Relaxed structures: Zr2RuSi2

In Zr2RuSi2, every Ru atom was replaced by Ni, Pd or Pt. Each began in the structure of Zr2RuSi2, and the atoms and the lattice relaxed within its symmetry.

Zr2RuSi2 (P4/mbm), relaxed in PBEsol (our DFT code):
{"group": "P4/mbm", "cell": {"a": 6.307, "c": 4.105}, "sites": [["Ru", "2b", 0, 0, 0.5], ["Si", "4h", 0.1358, 0.3642, 0.5], ["Zr", "4g", 0.173, 0.673, 0]]}

Zr2RuSi2 (P4/mbm), relaxed in rSCAN (VASP):
{"group": "P4/mbm", "cell": {"a": 6.335, "c": 4.142}, "sites": [["Ru", "2b", 0, 0, 0.5], ["Si", "4h", 0.1354, 0.3645, 0.5], ["Zr", "4g", 0.1734, 0.6734, 0]]}

Zr2RuSi2 (P4/mbm), relaxed in mBEEF (VASP):
{"group": "P4/mbm", "cell": {"a": 6.298, "c": 4.133}, "sites": [["Ru", "2b", 0, 0, 0.5], ["Si", "4h", 0.1352, 0.3648, 0.5], ["Zr", "4g", 0.1737, 0.6737, 0]]}

Zr2NiSi2 (P4/mbm), relaxed in PBEsol (our DFT code):
{"group": "P4/mbm", "cell": {"a": 6.199, "c": 4.101}, "sites": [["Ni", "2b", 0, 0, 0.5], ["Si", "4h", 0.1358, 0.3642, 0.5], ["Zr", "4g", 0.1715, 0.6715, 0]]}

Zr2NiSi2 (P4/mbm), relaxed in rSCAN (VASP):
{"group": "P4/mbm", "cell": {"a": 6.247, "c": 4.112}, "sites": [["Ni", "2b", 0, 0, 0.5], ["Si", "4h", 0.1344, 0.3656, 0.5], ["Zr", "4g", 0.1723, 0.6723, 0]]}

Zr2NiSi2 (P4/mbm), relaxed in mBEEF (VASP):
{"group": "P4/mbm", "cell": {"a": 6.213, "c": 4.11}, "sites": [["Ni", "2b", 0, 0, 0.5], ["Si", "4h", 0.1347, 0.3653, 0.5], ["Zr", "4g", 0.1723, 0.6723, 0]]}

Zr2PdSi2 (P4/mbm), relaxed in rSCAN (VASP):
{"group": "P4/mbm", "cell": {"a": 6.472, "c": 4.043}, "sites": [["Pd", "2b", 0, 0, 0.5], ["Si", "4h", 0.1287, 0.3713, 0.5], ["Zr", "4g", 0.1731, 0.6731, 0]]}

Zr2PdSi2 (P4/mbm), relaxed in mBEEF (VASP):
{"group": "P4/mbm", "cell": {"a": 6.413, "c": 4.053}, "sites": [["Pd", "2b", 0, 0, 0.5], ["Si", "4h", 0.1296, 0.3704, 0.5], ["Zr", "4g", 0.1728, 0.6728, 0]]}

Zr2PtSi2 (P4/mbm), relaxed in rSCAN (VASP):
{"group": "P4/mbm", "cell": {"a": 6.389, "c": 4.117}, "sites": [["Pt", "2b", 0, 0, 0.5], ["Si", "4h", 0.1304, 0.3696, 0.5], ["Zr", "4g", 0.1712, 0.6712, 0]]}

Zr2PtSi2 (P4/mbm), relaxed in mBEEF (VASP):
{"group": "P4/mbm", "cell": {"a": 6.331, "c": 4.115}, "sites": [["Pt", "2b", 0, 0, 0.5], ["Si", "4h", 0.1311, 0.3689, 0.5], ["Zr", "4g", 0.171, 0.671, 0]]}
